WSn2S6 (R-3)

WSn2S6 was built from NbSn2S6 (R-3; itself made from SnS2 by substitution) by replacing Nb by W.

How was it computed?
r2SCAN+rVV10: meta-GGA DFT (our DFT code), gave the structure
rVV10: plane-wave DFT (our DFT code), relaxed for itself

Computing times, on virtual CPUs of a shared AMD EPYC server
Method | k-points | One run
r2SCAN+rVV10 (our DFT code) | 6×6×6 | 61 s on 1 CPU
r2SCAN+rVV10 (VASP) | 6×6×6 | not given
rVV10 (our DFT code) | 6×6×6 | 34 s on 1 CPU
MS-B86bl (VASP) | 6×6×6 | not given
r2SCAN (our DFT code) | 6×6×6 | 1.7 min on 1 CPU
HSE06 (our DFT code) | 6×6×6 | 88 s on 6 CPUs
One run is the wall time to compute the 9-atom cell from scratch, at fixed geometry with those k-points, plus any analysis of its bands, orbitals and charges, which differs between methods.

The formation energy's elemental references include the S8 molecule.

What does the calculation predict?
Property | Method and value
Formation energy (eV/atom) | r2SCAN+rVV10 gives −0.587, rVV10 gives −0.541
Volume per atom (Å³) | r2SCAN+rVV10 gives 22.11, rVV10 gives 22.75
Bulk modulus (GPa) | rVV10 gives 39
Shear modulus (GPa) | rVV10 gives 23
Highest TO phonon at Γ (cm⁻¹) | rVV10 gives 350

It has no band gap in r2SCAN+rVV10. It has none in HSE06 either.

What is known of its stability?
At 0 K, rVV10 finds it unstable, with imaginary vibration at the zone centre (down to 72i cm⁻¹).

Where are the atoms?
data_WSn2S6
_symmetry_space_group_name_H-M 'R-3'
_symmetry_Int_Tables_number 148
_cell_length_a 6.358
_cell_length_b 6.358
_cell_length_c 17.052
_cell_angle_alpha 90
_cell_angle_beta 90
_cell_angle_gamma 120
loop_
_atom_site_label
_atom_site_fract_x
_atom_site_fract_y
_atom_site_fract_z
S1 0.3585 0.0241 0.2516
W1 0 0 0
Sn1 0 0 0.3328

Sn has 6 S at 2.61 Å; W has 6 S at 2.41 Å.